Relaxed structures: In2Ga4AsSb5

In In2Ga4AsSb5, one In atom in 4 (next to 4 Sb) was replaced by Si, Sn or Pb. All runs used one cell of 24 atoms, in which the atoms and the lattice relaxed.

In2Ga4AsSb5 (Pm), relaxed in PBEsol:
{"group": "Pm", "cell": {"a": 7.557, "b": 4.367, "c": 10.734, "beta": 90.02}, "sites": [["As", "1a", 0.0004, 0, 0.2635], ["Ga", "1a", 0.3319, 0, 0.656], ["Ga", "1a", 0.6806, 0, 0.3344], ["Ga", "1b", 0.1542, 0.5, 0.3308], ["Ga", "1b", 0.8349, 0.5, 0.6644], ["In", "1a", 0.9995, 0, 0.017], ["In", "1b", 0.4992, 0.5, 0.0007], ["Sb", "1a", 0.3279, 0, 0.9023], ["Sb", "1a", 0.6697, 0, 0.5825], ["Sb", "1b", 0.1637, 0.5, 0.5777], ["Sb", "1b", 0.5006, 0.5, 0.261], ["Sb", "1b", 0.8376, 0.5, 0.9096]]}

Si substituting for In (next to 4 Sb) in In2Ga4AsSb5 (Pm), 1 in 4, relaxed in PBEsol:
24
Lattice="-7.5225 4.3643 -0.0018 7.5225 4.3643 0.0018 -0.0025 4.3643 -10.6549" pbc="T T T"
Si 3.759 6.546 -10.647
Sb -1.221 6.546 -9.668
Sb 2.529 8.63 -9.693
Sb -4.994 8.827 -9.694
Sb -1.338 10.911 -9.723
Ga 2.515 4.399 -7.014
Ga -1.24 6.546 -7.048
Ga 6.236 6.546 -7.03
Ga 2.515 8.694 -7.014
Sb -2.495 4.389 -6.165
Sb -6.264 6.546 -6.242
Sb -2.495 8.704 -6.165
Sb 1.237 6.546 -6.15
Ga 1.141 2.182 -3.543
Ga -2.403 4.375 -3.502
Ga 1.139 6.546 -3.508
Ga -2.403 8.718 -3.502
As 0.015 4.365 -2.832
Sb 3.755 6.546 -2.807
As 0.015 8.728 -2.832
Sb -3.772 6.546 -2.628
In -0.021 4.347 -0.207
In -0.021 8.746 -0.207
In 3.778 6.546 -0.038

Si substituting for In (next to 4 Sb) in In2Ga4AsSb5 (Pm), 1 in 4, relaxed in r2SCAN:
24
Lattice="-7.5537 4.3832 -0.002 7.5537 4.3832 0.002 -0.0029 4.3832 -10.7029" pbc="T T T"
Si 3.775 6.575 -10.696
Sb -1.346 10.958 -9.77
Sb -1.227 6.575 -9.71
Sb 2.543 8.666 -9.737
Sb -5.011 8.867 -9.74
Ga -1.245 6.575 -7.079
Ga 6.264 6.575 -7.066
Ga 2.525 4.416 -7.046
Ga 2.525 8.733 -7.046
Sb -6.291 6.575 -6.265
Sb -2.504 4.406 -6.195
Sb 1.242 6.575 -6.178
Sb -2.504 8.744 -6.195
Ga 1.141 2.192 -3.555
Ga -2.412 4.392 -3.522
Ga 1.141 6.575 -3.526
Ga -2.412 8.757 -3.522
As 0.011 4.385 -2.841
Sb 3.772 6.575 -2.816
As 0.011 8.764 -2.841
Sb -3.785 6.575 -2.64
In -0.02 4.364 -0.206
In -0.02 8.785 -0.206
In 3.795 6.575 -0.038

Sn substituting for In (next to 4 Sb) in In2Ga4AsSb5 (Pm), 1 in 4, relaxed in PBEsol:
24
Lattice="-7.5745 4.3917 -0.0001 7.5745 4.3917 0.0001 0 4.3917 -10.7576" pbc="T T T"
Sn 3.779 6.588 -10.756
Sb -1.226 6.588 -9.765
Sb -1.19 10.979 -9.765
Sb -5.108 8.746 -9.705
Sb 2.466 8.821 -9.705
Ga -1.244 6.588 -7.124
Ga 6.313 6.588 -7.096
Ga 2.523 4.405 -7.029
Ga 2.523 8.77 -7.029
Sb -2.498 4.404 -6.255
Sb -2.498 8.771 -6.255
Sb -6.318 6.588 -6.232
Sb 1.244 6.588 -6.207
Ga 1.126 2.196 -3.562
Ga -2.407 4.38 -3.585
Ga 1.146 6.588 -3.55
Ga -2.407 8.796 -3.585
As 0.011 4.395 -2.854
As 0.011 8.78 -2.854
Sb -3.793 6.588 -2.84
Sb 3.78 6.588 -2.842
In -0.025 4.363 -0.22
In -0.025 8.812 -0.22
In 3.818 6.588 -0.056

Sn substituting for In (next to 4 Sb) in In2Ga4AsSb5 (Pm), 1 in 4, relaxed in r2SCAN:
24
Lattice="-7.6086 4.4131 0.0003 7.6086 4.4131 -0.0003 0.0004 4.4131 -10.8012" pbc="T T T"
Sb -1.233 6.62 -9.805
Sb -1.203 11.033 -9.807
Sb -5.125 8.795 -9.747
Sb 2.484 8.857 -9.748
Ga -1.249 6.62 -7.153
Ga 2.534 4.426 -7.059
Ga 6.342 6.62 -7.127
Ga 2.534 8.814 -7.059
Sb -2.509 4.424 -6.281
Sb -6.347 6.62 -6.256
Sb -2.509 8.815 -6.281
Sb 1.25 6.62 -6.233
Ga 1.128 2.207 -3.575
Ga -2.416 4.4 -3.602
Ga 1.149 6.62 -3.564
Ga -2.416 8.839 -3.602
As 0.008 4.417 -2.862
Sb -3.808 6.62 -2.852
Sb 3.799 6.62 -2.85
As 0.008 8.822 -2.862
In -0.025 4.385 -0.216
In -0.025 8.854 -0.216
In 3.833 6.62 -0.053
Sn 3.797 2.207 -0.003

Pb substituting for In (next to 4 Sb) in In2Ga4AsSb5 (Pm), 1 in 4, relaxed in PBEsol:
24
Lattice="-7.5849 4.3955 0.0042 7.5849 4.3955 -0.0042 0.006 4.3955 -10.7979" pbc="T T T"
Sb -1.222 6.593 -9.804
Sb -1.135 10.989 -9.787
Sb -5.142 8.704 -9.702
Sb 2.443 8.878 -9.706
Ga -1.244 6.593 -7.156
Ga 6.339 6.593 -7.144
Ga 2.524 4.396 -7.042
Ga 2.524 8.79 -7.042
Sb -2.494 4.399 -6.292
Sb -2.494 8.787 -6.292
Sb -6.334 6.593 -6.224
Sb 1.247 6.593 -6.233
Ga 1.136 2.198 -3.575
Ga -2.405 4.379 -3.62
Ga 1.157 6.593 -3.572
Ga -2.405 8.808 -3.62
As 0.012 4.4 -2.858
Sb -3.788 6.593 -2.92
As 0.012 8.787 -2.858
Sb 3.792 6.593 -2.845
In -0.025 4.369 -0.216
In -0.025 8.817 -0.216
Pb 3.775 2.198 -0.001
In 3.819 6.593 -0.049

Pb substituting for In (next to 4 Sb) in In2Ga4AsSb5 (Pm), 1 in 4, relaxed in r2SCAN:
24
Lattice="-7.6171 4.4134 0.0064 7.6171 4.4134 -0.0064 0.0092 4.4134 -10.8528" pbc="T T T"
Sb -1.224 6.62 -9.855
Sb 2.463 8.907 -9.753
Sb -1.148 11.033 -9.84
Sb -5.154 8.747 -9.747
Ga -1.248 6.62 -7.195
Ga 6.368 6.62 -7.192
Ga 2.534 4.412 -7.081
Ga 2.534 8.828 -7.081
Sb -2.502 4.414 -6.324
Sb 1.253 6.62 -6.263
Sb -2.502 8.826 -6.324
Sb -6.364 6.62 -6.25
Ga 1.142 2.207 -3.597
Ga -2.413 4.395 -3.643
Ga 1.166 6.62 -3.591
Ga -2.413 8.845 -3.643
Sb -3.799 6.62 -2.951
As 0.01 4.418 -2.864
Sb 3.813 6.62 -2.851
As 0.01 8.822 -2.864
In -0.022 4.392 -0.207
In -0.022 8.848 -0.207
Pb 3.788 2.207 -0.018
In 3.831 6.62 -0.038
